Tetragonal ScPdGa5 from first principles

This crystal was built from ScNiGa5 (P4/mmm) by replacing Ni by Pd.

Method
We optimised the atoms and lattice with plane-wave r2SCAN in our DFT code, keeping the symmetry. For comparison we relaxed it with the hybrid HSE06 (our DFT code) and PBEsol (our DFT code).

Computing times, on virtual CPUs of a shared AMD EPYC server
Method | k-points | One run
r2SCAN (our DFT code) | 9×9×6 | 55 s on 1 CPU
PBEsol (our DFT code) | 9×9×6 | 29 s on 1 CPU
MS1 (VASP) | 9×9×6 | not given
MS2 (GPAW) | 9×9×6 | not given
HSE06 (our DFT code) | 7×7×5 | 53 s on 4 CPUs
PBEsol+DMFT (w2dynamics) | 10×10×6 | not given
One run is the wall time to compute the 7-atom cell from scratch, at fixed geometry with those k-points, plus any analysis of its bands, orbitals and charges, which differs between methods. DMFT's k-points and times are for primitive cells, which can have fewer atoms, and one run covers its bands and all the iterations of its loop.

The resistivity is only the part that phonons cause in a perfect, ordered crystal, by the Boltzmann equation with harmonic phonons and no thermal expansion. In tests, half of 74 compounds measured 1.1 to 2 times r2SCAN's value, or 1.2 to 2.1 times PBEsol's, in part from their defects. A quarter measured more, carbides often several times as much, and a few about a third less than was computed. The mean over directions is the inverse of the mean conductivity, and is near a polycrystal's value. HSE06 tends to make a metal's bands too wide and its moments too large, so a GGA is often nearer to measurement. The density of states is a broadened average over interpolated bands, and can be 20% or more from the value at the Fermi level itself.

Properties
Property | r2SCAN | HSE06 | PBEsol
Formation energy (eV/atom) | −0.500 | −0.550 | −0.521
Volume per atom (Å³) | 17.18 | 17.35 | 16.91
Resistivity from phonons at 300 K (mean over directions), in μΩ cm | 16.5 | n/a | 16.3
Bulk modulus (GPa) | n/a | 90 | 93
Density of states at E_F (states/eV per atom) | 0.31 | 0.33 | 0.34
Shear modulus (GPa) | n/a | n/a | 38

It has no band gap in r2SCAN. It has none in HSE06 either. Dynamical mean-field theory (PBEsol+DMFT in w2dynamics; U = 5.1 eV and J = 0.7 eV on Pd d) describes the paramagnet at 600 K. Such results depend on U and J. The paramagnet is a Fermi liquid. It has a mass enhancement of 1.0 and no large unscreened d moment.

Stability
At 0 K, r2SCAN finds no imaginary vibration in a supercell of 126 atoms.

Structure
The crystal is tetragonal (P4/mmm). Its primitive cell in fractional coordinates:
a, b, c = 4.266, 4.266, 6.608 Å; α, β, γ = 90°, 90°, 90°
Sc 0 0 0
Pd 0 0 0.5
Ga 0.5 0.5 0
Ga 0 0.5 0.2877
Ga 0 0.5 0.7123
Ga 0.5 0 0.2877
Ga 0.5 0 0.7123